Relaxed structures: Sb

Hydrostatic pressure was applied to Sb. The atoms and the lattice relaxed at each pressure.

Sb (R-3m), relaxed in PBE+D3(BJ) (CP2K):
{"group": "R-3m", "cell": {"a": 4.345, "c": 11.182}, "sites": [["Sb", "6c", 0, 0, 0.2643]]}

Sb (R-3m), at 0.5 GPa, relaxed in PBEsol (VASP):
{"group": "R-3m", "cell": {"a": 4.314, "c": 10.97}, "sites": [["Sb", "6c", 0, 0, 0.263]]}

Sb (R-3m), at 0.5 GPa, relaxed in LDA (GPAW):
{"group": "R-3m", "cell": {"a": 4.272, "c": 10.843}, "sites": [["Sb", "6c", 0, 0, 0.263]]}

Sb (R-3m), at 0.5 GPa, relaxed in PBE+D3(BJ) (CP2K):
{"group": "R-3m", "cell": {"a": 4.334, "c": 11.106}, "sites": [["Sb", "6c", 0, 0, 0.2637]]}

Sb (R-3m), at 1 GPa, relaxed in PBEsol (VASP):
{"group": "R-3m", "cell": {"a": 4.304, "c": 10.905}, "sites": [["Sb", "6c", 0, 0, 0.2624]]}

Sb (R-3m), at 1 GPa, relaxed in LDA (GPAW):
{"group": "R-3m", "cell": {"a": 4.263, "c": 10.787}, "sites": [["Sb", "6c", 0, 0, 0.2625]]}

Sb (R-3m), at 1 GPa, relaxed in PBE+D3(BJ) (CP2K):
{"group": "R-3m", "cell": {"a": 4.323, "c": 11.032}, "sites": [["Sb", "6c", 0, 0, 0.2631]]}

Sb (R-3m), at 2 GPa, relaxed in PBEsol (VASP):
{"group": "R-3m", "cell": {"a": 4.284, "c": 10.793}, "sites": [["Sb", "6c", 0, 0, 0.2614]]}

Sb (R-3m), at 2 GPa, relaxed in LDA (GPAW):
{"group": "R-3m", "cell": {"a": 4.244, "c": 10.685}, "sites": [["Sb", "6c", 0, 0, 0.2614]]}

Sb (R-3m), at 2 GPa, relaxed in PBE+D3(BJ) (CP2K):
{"group": "R-3m", "cell": {"a": 4.303, "c": 10.911}, "sites": [["Sb", "6c", 0, 0, 0.262]]}
